Relaxed structures: AuCu6Sn5

One point defect at a time was put into AuCu6Sn5: Cu vacancy (next to 2 Cu and 6 Sn); Sn-on-Cu antisite (next to 1 Au, 2 Cu and 5 Sn). The perfect cell has 24 atoms. Its lattice was held, and the atoms relaxed.

AuCu6Sn5 (Pm), relaxed in r2SCAN:
{"group": "Pm", "cell": {"a": 4.098, "b": 5.047, "c": 10.681, "beta": 98.97}, "sites": [["Au", "1a", 0.8165, 0, 0.5565], ["Cu", "2c", 0.0066, 0.2495, 0.9999], ["Cu", "2c", 0.3614, 0.249, 0.6628], ["Cu", "2c", 0.6333, 0.2502, 0.3375], ["Sn", "1a", 0.0896, 0, 0.2263], ["Sn", "1a", 0.4603, 0, 0.8851], ["Sn", "1b", 0.1748, 0.5, 0.4469], ["Sn", "1b", 0.5526, 0.5, 0.112], ["Sn", "1b", 0.9035, 0.5, 0.773]]}

A neutral Cu vacancy (next to 2 Cu and 6 Sn) in AuCu6Sn5 (Pm), 24-atom cell, relaxed in r2SCAN:
23
Lattice="5.0471 -4.0971 0.0752 -5.0471 -4.0971 0.0752 0 2.2387 -10.593" pbc="T T T"
Cu -3.777 -1.893 -10.509
Sn -2.47 -3.994 -9.365
Sn 2.555 -3.858 -9.365
Sn 0.11 -5.889 -8.1
Sn 0.051 -1.805 -8.12
Cu -1.231 0.307 -7.092
Cu -1.215 -3.856 -6.979
Cu 1.315 0.267 -6.978
Cu 1.302 -3.813 -6.852
Sn -2.432 -1.748 -5.833
Sn 2.623 -1.737 -5.77
Au -0.046 -0.075 -4.73
Au -0.071 -4.172 -4.552
Cu 1.194 -2.083 -3.56
Cu 1.21 -6.235 -3.505
Cu -1.308 -2.04 -3.439
Cu -1.299 -6.26 -3.343
Sn -2.567 -4.12 -2.326
Sn 2.33 -4.126 -2.3
Sn -0.022 -2.035 -1.11
Sn -0.023 -6.267 -1.034
Cu -1.259 -4.128 0.075
Cu 1.246 -4.129 0.076

A neutral Cu vacancy (next to 2 Cu and 6 Sn) in AuCu6Sn5 (Pm), 24-atom cell, relaxed in PBEsol:
23
Lattice="5.0027 -4.0935 0.1237 -5.0027 -4.0935 0.1237 0 2.3636 -10.5104" pbc="T T T"
Sn -2.448 -3.85 -9.205
Sn 2.538 -3.704 -9.207
Sn 0.048 -5.733 -7.977
Sn 0.03 -1.653 -8.017
Cu -1.229 0.471 -6.976
Cu 1.28 0.453 -6.911
Cu -1.22 -3.672 -6.819
Cu 1.268 -3.644 -6.738
Sn -2.461 -1.551 -5.727
Sn 2.556 -1.548 -5.682
Au -0.016 -0.131 -4.681
Au -0.045 -4.223 -4.465
Cu 1.205 -2.143 -3.49
Cu 1.216 -6.268 -3.382
Cu -1.27 -2.093 -3.417
Cu -1.266 -6.302 -3.281
Sn -2.509 -4.149 -2.283
Sn 2.376 -4.152 -2.22
Sn -0.034 -2.036 -1.066
Sn -0.033 -6.286 -0.946
Cu -3.731 -4.126 0.124
Cu -1.247 -4.126 0.12
Cu 1.239 -4.125 0.117

A neutral Sn-on-Cu antisite (next to 1 Au, 2 Cu and 5 Sn) in AuCu6Sn5 (Pm), 24-atom cell, relaxed in r2SCAN:
24
Lattice="5.0471 -4.0971 0.0752 -5.0471 -4.0971 0.0752 0 2.2387 -10.593" pbc="T T T"
Sn -2.564 -3.903 -9.371
Sn 2.578 -3.892 -9.446
Sn 0.048 -6.064 -8.186
Sn 0.035 -1.718 -8.246
Cu 1.248 -3.892 -7.243
Cu -1.304 0.254 -7.042
Cu 1.258 0.252 -6.985
Sn -1.215 -3.896 -6.515
Sn 2.175 -2.034 -5.712
Sn -2.76 -1.552 -5.715
Au -0.05 -0.07 -4.734
Au 0.204 -4.121 -4.232
Cu -1.236 -6.203 -3.511
Cu -1.238 -2.06 -3.533
Cu 1.282 -6.33 -3.37
Cu 1.275 -1.929 -3.346
Sn 2.557 -4.106 -2.371
Sn -2.367 -4.103 -2.328
Sn 0.01 -6.179 -1.118
Sn -0.013 -2.071 -1.131
Cu -3.763 -4.103 -0.002
Cu 1.283 -4.11 0
Cu 3.798 -4.067 0.032
Cu -1.241 -4.143 0.056

A neutral Sn-on-Cu antisite (next to 1 Au, 2 Cu and 5 Sn) in AuCu6Sn5 (Pm), 24-atom cell, relaxed in PBEsol:
24
Lattice="5.0027 -4.0935 0.1237 -5.0027 -4.0935 0.1237 0 2.3636 -10.5104" pbc="T T T"
Sn 2.577 -3.768 -9.335
Sn -2.524 -3.758 -9.176
Sn 0.034 -1.506 -8.141
Sn 0.026 -5.845 -8.015
Cu 1.231 -3.672 -7.181
Cu -1.281 0.463 -6.985
Cu 1.288 0.49 -6.891
Sn -1.136 -3.584 -6.23
Sn 2.222 -1.799 -5.683
Sn -2.781 -1.272 -5.622
Au -0.064 -0.181 -4.745
Au 0.139 -4.234 -3.955
Cu 3.743 -2.247 -3.551
Cu -3.742 -2.36 -3.456
Cu -1.254 -2.124 -3.505
Cu 1.25 -2.008 -3.333
Sn -2.362 -4.173 -2.275
Sn 2.535 -4.178 -2.29
Sn 0.02 -6.198 -1.062
Sn -0.008 -2.098 -1.093
Cu -3.727 -4.119 0.037
Cu -1.229 -4.171 0.093
Cu 1.276 -4.117 0.055
Cu 3.767 -4.055 0.08
